Relaxed structures: TaVNbCN2

Biaxial strain was applied to TaVNbCN2 in the (010) plane. Positive strain is tensile. Indices refer to the conventional cell of the ordered crystal (Amm2). The atoms and the rest of the lattice relaxed, so that the only stress is the imposed one.

TaVNbCN2 (Amm2), relaxed in r2SCAN (VASP):
{"group": "Amm2", "cell": {"a": 5.649, "b": 9.026, "c": 5.117}, "sites": [["C", "4c", 0.2353, 0, 0.6013], ["N", "8f", 0.2401, 0.1985, 0.1964], ["Nb", "4c", 0.2486, 0, 0.0073], ["Ta", "4e", 0.5, 0.166, 0.4995], ["V", "4d", 0, 0.1668, 0.4991]]}

TaVNbCN2 (Amm2), relaxed in PBEsol (VASP):
{"group": "Amm2", "cell": {"a": 5.616, "b": 8.967, "c": 5.079}, "sites": [["C", "4c", 0.2343, 0, 0.5993], ["N", "8f", 0.2389, 0.1992, 0.1973], ["Nb", "4c", 0.248, 0, 0.0074], ["Ta", "4e", 0.5, 0.1661, 0.4998], ["V", "4d", 0, 0.1677, 0.4989]]}

TaVNbCN2 (Amm2), -3% biaxial strain in the (010) plane, relaxed in r2SCAN (VASP):
{"group": "Amm2", "cell": {"a": 5.48, "b": 9.228, "c": 4.963}, "sites": [["C", "4c", 0.2342, 0, 0.598], ["N", "8f", 0.2394, 0.1986, 0.1945], ["Nb", "4c", 0.2487, 0, 0.0124], ["Ta", "4e", 0.5, 0.1642, 0.5015], ["V", "4d", 0, 0.1672, 0.499]]}

TaVNbCN2 (Amm2), -3% biaxial strain in the (010) plane, relaxed in PBEsol (VASP):
{"group": "Amm2", "cell": {"a": 5.448, "b": 9.183, "c": 4.926}, "sites": [["C", "4c", 0.2328, 0, 0.5957], ["N", "8f", 0.2386, 0.199, 0.195], ["Nb", "4c", 0.2482, 0, 0.0129], ["Ta", "4e", 0.5, 0.164, 0.5021], ["V", "4d", 0, 0.1681, 0.4991]]}

TaVNbCN2 (Amm2), -1.5% biaxial strain in the (010) plane, relaxed in r2SCAN (VASP):
{"group": "Amm2", "cell": {"a": 5.564, "b": 9.121, "c": 5.039}, "sites": [["C", "4c", 0.2349, 0, 0.5998], ["N", "8f", 0.2396, 0.1987, 0.1956], ["Nb", "4c", 0.2486, 0, 0.0098], ["Ta", "4e", 0.5, 0.1652, 0.5004], ["V", "4d", 0, 0.167, 0.4989]]}

TaVNbCN2 (Amm2), -1.5% biaxial strain in the (010) plane, relaxed in PBEsol (VASP):
{"group": "Amm2", "cell": {"a": 5.532, "b": 9.069, "c": 5.002}, "sites": [["C", "4c", 0.2337, 0, 0.5977], ["N", "8f", 0.2386, 0.1992, 0.1963], ["Nb", "4c", 0.2481, 0, 0.01], ["Ta", "4e", 0.5, 0.1651, 0.5008], ["V", "4d", 0, 0.1679, 0.4989]]}

TaVNbCN2 (Amm2), +1.5% biaxial strain in the (010) plane, relaxed in r2SCAN (VASP):
{"group": "Amm2", "cell": {"a": 5.734, "b": 8.94, "c": 5.193}, "sites": [["C", "4c", 0.2644, 0, 0.6024], ["N", "8f", 0.2591, 0.1982, 0.1969], ["Nb", "4c", 0.2513, 0, 0.005], ["Ta", "4d", 0, 0.1666, 0.4989], ["V", "4e", 0.5, 0.1665, 0.4997]]}

TaVNbCN2 (Amm2), +1.5% biaxial strain in the (010) plane, relaxed in PBEsol (VASP):
{"group": "Amm2", "cell": {"a": 5.701, "b": 8.875, "c": 5.155}, "sites": [["C", "4c", 0.2653, 0, 0.6005], ["N", "8f", 0.2605, 0.199, 0.198], ["Nb", "4c", 0.252, 0, 0.005], ["Ta", "4d", 0, 0.1668, 0.4991], ["V", "4e", 0.5, 0.1675, 0.4993]]}

TaVNbCN2 (Amm2), +3% biaxial strain in the (010) plane, relaxed in r2SCAN (VASP):
{"group": "Amm2", "cell": {"a": 5.819, "b": 8.858, "c": 5.27}, "sites": [["C", "4c", 0.2642, 0, 0.6033], ["N", "8f", 0.2581, 0.1977, 0.1973], ["Nb", "4c", 0.2512, 0, 0.0028], ["Ta", "4d", 0, 0.1671, 0.4985], ["V", "4e", 0.5, 0.1662, 0.5007]]}

TaVNbCN2 (Amm2), +3% biaxial strain in the (010) plane, relaxed in PBEsol (VASP):
{"group": "Amm2", "cell": {"a": 5.785, "b": 8.788, "c": 5.231}, "sites": [["C", "4c", 0.235, 0, 0.6014], ["N", "8f", 0.2402, 0.1986, 0.1986], ["Nb", "4c", 0.248, 0, 0.0026], ["Ta", "4e", 0.5, 0.1674, 0.4986], ["V", "4d", 0, 0.1673, 0.5001]]}

TaVNbCN2 (Amm2), +3% biaxial strain in the (010) plane, other dimensions held, relaxed in r2SCAN (VASP):
{"group": "Amm2", "cell": {"a": 5.819, "b": 9.028, "c": 5.27}, "sites": [["C", "4c", 0.2633, 0, 0.6044], ["N", "8f", 0.2573, 0.1971, 0.1958], ["Nb", "4c", 0.2507, 0, 0.005], ["Ta", "4d", 0, 0.1667, 0.4987], ["V", "4e", 0.5, 0.1658, 0.5002]]}

TaVNbCN2 (Amm2), +3% biaxial strain in the (010) plane, other dimensions held, relaxed in PBEsol (VASP):
{"group": "Amm2", "cell": {"a": 5.785, "b": 8.967, "c": 5.231}, "sites": [["C", "4c", 0.2358, 0, 0.6025], ["N", "8f", 0.2411, 0.1979, 0.1969], ["Nb", "4c", 0.2485, 0, 0.005], ["Ta", "4e", 0.5, 0.1668, 0.4989], ["V", "4d", 0, 0.167, 0.4997]]}
